Relaxed structures: Zr3Al

In Zr3Al, every Al atom was replaced by Si, Sc or Hf. Each began in the structure of Zr3Al, and the atoms and the lattice relaxed within its symmetry.

Zr3Al (Pm-3m), relaxed in revPBE (Quantum ESPRESSO):
{"group": "Pm-3m", "cell": {"a": 4.401}, "sites": [["Al", "1a", 0, 0, 0], ["Zr", "3c", 0, 0.5, 0.5]]}

Zr3Al (Pm-3m), relaxed in r2SCAN (our DFT code):
{"group": "Pm-3m", "cell": {"a": 4.376}, "sites": [["Al", "1a", 0, 0, 0], ["Zr", "3c", 0, 0.5, 0.5]]}

Zr3Si (Pm-3m), relaxed in PBEsol (our DFT code):
{"group": "Pm-3m", "cell": {"a": 4.257}, "sites": [["Si", "1a", 0, 0, 0], ["Zr", "3c", 0, 0.5, 0.5]]}

Zr3Si (Pm-3m), relaxed in revPBE (Quantum ESPRESSO):
{"group": "Pm-3m", "cell": {"a": 4.33}, "sites": [["Si", "1a", 0, 0, 0], ["Zr", "3c", 0, 0.5, 0.5]]}

Zr3Sc (Pm-3m), relaxed in PBEsol (our DFT code):
{"group": "Pm-3m", "cell": {"a": 4.466}, "sites": [["Sc", "1a", 0, 0, 0], ["Zr", "3c", 0, 0.5, 0.5]]}

Zr3Sc (Pm-3m), relaxed in revPBE (Quantum ESPRESSO):
{"group": "Pm-3m", "cell": {"a": 4.564}, "sites": [["Sc", "1a", 0, 0, 0], ["Zr", "3c", 0, 0.5, 0.5]]}

Zr3Sc (Pm-3m), relaxed in r2SCAN (our DFT code):
{"group": "Pm-3m", "cell": {"a": 4.542}, "sites": [["Sc", "1a", 0, 0, 0], ["Zr", "3c", 0, 0.5, 0.5]]}

Zr3Hf (Pm-3m), relaxed in PBEsol (our DFT code):
{"group": "Pm-3m", "cell": {"a": 4.453}, "sites": [["Hf", "1a", 0, 0, 0], ["Zr", "3c", 0, 0.5, 0.5]]}

Zr3Hf (Pm-3m), relaxed in revPBE (Quantum ESPRESSO):
{"group": "Pm-3m", "cell": {"a": 4.545}, "sites": [["Hf", "1a", 0, 0, 0], ["Zr", "3c", 0, 0.5, 0.5]]}

Zr3Hf (Pm-3m), relaxed in r2SCAN (our DFT code):
{"group": "Pm-3m", "cell": {"a": 4.518}, "sites": [["Hf", "1a", 0, 0, 0], ["Zr", "3c", 0, 0.5, 0.5]]}

Zr3Si (Pm-3m), held on the lattice of Zr3Al, relaxed in PBEsol (our DFT code):
{"group": "Pm-3m", "cell": {"a": 4.329}, "sites": [["Si", "1a", 0, 0, 0], ["Zr", "3c", 0, 0.5, 0.5]]}

Zr3Si (Pm-3m), held on the lattice of Zr3Al, relaxed in revPBE (Quantum ESPRESSO):
{"group": "Pm-3m", "cell": {"a": 4.401}, "sites": [["Si", "1a", 0, 0, 0], ["Zr", "3c", 0, 0.5, 0.5]]}

Zr3Si (Pm-3m), held on the lattice of Zr3Al, relaxed in r2SCAN (our DFT code):
{"group": "Pm-3m", "cell": {"a": 4.376}, "sites": [["Si", "1a", 0, 0, 0], ["Zr", "3c", 0, 0.5, 0.5]]}
